Computed properties of Sn2Ge2SPoTe2 (Cmm2)

This crystal was modelled from Ge4SSeTe2 (Fmm2) by replacing Se by Po, then making a 2 + 2 superlattice of Ge and Sn (001) planes (on the ordered crystal's own axes).

We optimised the atoms and lattice with plane-wave r2SCAN in VASP, keeping the symmetry. For comparison we relaxed it with PBEsol (VASP) and the machine-learned potential PET-MAD-S 1.6.

Computing times, on virtual CPUs of a shared Intel Xeon server
Method | k-points | One run
r2SCAN (VASP) | 4×4×3 | 4.5 min on 8 CPUs
PBEsol (VASP) | 4×4×3 | 4.4 min on 4 CPUs
HSE06 (VASP) | 2×2×2 | 8.8 min on 16 CPUs
PET-MAD-S 1.6 | n/a | under 1 s on 1 CPU
One run is the wall time to compute the 16-atom cell from scratch, at fixed geometry with those k-points, plus any analysis of its bands, orbitals and charges, which differs between methods. Semilocal runs correct the energies, forces and stresses of HSE06 (VASP) for a coarse k-mesh, and a single run's time leaves them out.

The formation energy's elemental references include the S8 molecule.

The crystal is orthorhombic (Cmm2). Its primitive cell in fractional coordinates:
a, b, c = 7.456, 7.456, 9.127 Å; α, β, γ = 90°, 90°, 110.33°
S 0 0 0.536
S 0.5 0.5 0.0663
Sn 0.2594 0.7406 0.994
Sn 0.7406 0.2594 0.994
Sn 0.2226 0.2226 0.7305
Sn 0.7774 0.7774 0.7305
Ge 0.7567 0.2433 0.4865
Ge 0.2433 0.7567 0.4865
Ge 0.7181 0.7181 0.2364
Ge 0.2819 0.2819 0.2364
Po 0.5 0.5 0.5078
Po 0 0 0.0329
Te 0.5 0 0.7636
Te 0 0.5 0.283
Te 0 0.5 0.7636
Te 0.5 0 0.283

Formation energy (eV/atom): r2SCAN gives −0.111, PBEsol gives −0.156, PET-MAD-S 1.6 gives −0.107
Volume per atom (Å³): r2SCAN gives 29.73, PBEsol gives 28.09, PET-MAD-S 1.6 gives 29.88

It has no band gap in r2SCAN.

At 0 K, PET-MAD-S 1.6 finds it unstable, with imaginary vibration at the zone centre (down to 97i cm⁻¹).